Relaxed structures: PbPo

One point defect at a time was put into PbPo: Pb-on-Po antisite; H interstitial; O interstitial. The perfect cell has 32 atoms. In each cell the atoms and the lattice relaxed.

PbPo (Fm-3m), relaxed in r2SCAN:
{"group": "Fm-3m", "cell": {"a": 6.667}, "sites": [["Pb", "4a", 0, 0, 0], ["Po", "4b", 0, 0, 0.5]]}

PbPo (Fm-3m), relaxed in r2SCAN+rVV10:
{"group": "Fm-3m", "cell": {"a": 6.618}, "sites": [["Pb", "4a", 0, 0, 0], ["Po", "4b", 0, 0, 0.5]]}

A neutral Pb-on-Po antisite in PbPo (Fm-3m), 32-atom cell, relaxed in r2SCAN:
{"group": "Im-3m", "cell": {"a": 13.307}, "sites": [["Pb", "2a", 0, 0, 0], ["Pb", "8c", 0.25, 0.25, 0.25], ["Pb", "12d", 0, 0.25, 0.5], ["Pb", "12e", 0, 0, 0.2488], ["Po", "6b", 0, 0, 0.5], ["Po", "24h", 0, 0.2505, 0.2505]]}

A neutral Pb-on-Po antisite in PbPo (Fm-3m), 32-atom cell, relaxed in PBEsol:
{"group": "Im-3m", "cell": {"a": 13.125}, "sites": [["Pb", "2a", 0, 0, 0], ["Pb", "8c", 0.25, 0.25, 0.25], ["Pb", "12d", 0, 0.25, 0.5], ["Pb", "12e", 0, 0, 0.2492], ["Po", "6b", 0, 0, 0.5], ["Po", "24h", 0, 0.2506, 0.2506]]}

A neutral Pb-on-Po antisite in PbPo (Fm-3m), 32-atom cell, relaxed in r2SCAN+rVV10:
{"group": "Im-3m", "cell": {"a": 13.208}, "sites": [["Pb", "2a", 0, 0, 0], ["Pb", "8c", 0.25, 0.25, 0.25], ["Pb", "12d", 0, 0.25, 0.5], ["Pb", "12e", 0, 0, 0.2485], ["Po", "6b", 0, 0, 0.5], ["Po", "24h", 0, 0.2505, 0.2505]]}

A neutral H interstitial in PbPo (Fm-3m), 32-atom cell, relaxed in r2SCAN:
{"group": "I-43m", "cell": {"a": 13.331}, "sites": [["H", "2a", 0, 0, 0], ["Pb", "8c", 0.1071, 0.1071, 0.8929], ["Pb", "24g", 0.1128, 0.3786, 0.6214], ["Po", "8c", 0.1362, 0.1362, 0.1362], ["Po", "24g", 0.1245, 0.1245, 0.6332]]}

A neutral H interstitial in PbPo (Fm-3m), 32-atom cell, relaxed in PBEsol:
{"group": "I-43m", "cell": {"a": 13.125}, "sites": [["H", "2a", 0, 0, 0], ["Pb", "8c", 0.107, 0.107, 0.893], ["Pb", "24g", 0.1121, 0.3793, 0.6207], ["Po", "8c", 0.1383, 0.1383, 0.1383], ["Po", "24g", 0.1262, 0.1262, 0.6358]]}

A neutral H interstitial in PbPo (Fm-3m), 32-atom cell, relaxed in r2SCAN+rVV10:
{"group": "I-43m", "cell": {"a": 13.22}, "sites": [["H", "2a", 0, 0, 0], ["Pb", "8c", 0.1066, 0.1066, 0.8934], ["Pb", "24g", 0.1124, 0.378, 0.622], ["Po", "8c", 0.1377, 0.1377, 0.1377], ["Po", "24g", 0.1247, 0.1247, 0.6348]]}

A neutral O interstitial in PbPo (Fm-3m), 32-atom cell, relaxed in r2SCAN:
{"group": "I-43m", "cell": {"a": 13.352}, "sites": [["O", "2a", 0, 0, 0], ["Pb", "8c", 0.1012, 0.1012, 0.8988], ["Pb", "24g", 0.1113, 0.378, 0.622], ["Po", "8c", 0.1408, 0.1408, 0.1408], ["Po", "24g", 0.1239, 0.1239, 0.6318]]}

A neutral O interstitial in PbPo (Fm-3m), 32-atom cell, relaxed in PBEsol:
{"group": "I-43m", "cell": {"a": 13.141}, "sites": [["O", "2a", 0, 0, 0], ["Pb", "8c", 0.103, 0.103, 0.897], ["Pb", "24g", 0.1111, 0.3776, 0.6224], ["Po", "8c", 0.1417, 0.1417, 0.1417], ["Po", "24g", 0.1247, 0.1247, 0.6347]]}

A neutral O interstitial in PbPo (Fm-3m), 32-atom cell, relaxed in r2SCAN+rVV10:
{"group": "I-43m", "cell": {"a": 13.238}, "sites": [["O", "2a", 0, 0, 0], ["Pb", "8c", 0.102, 0.102, 0.898], ["Pb", "24g", 0.1116, 0.3772, 0.6228], ["Po", "8c", 0.1415, 0.1415, 0.1415], ["Po", "24g", 0.124, 0.124, 0.6332]]}
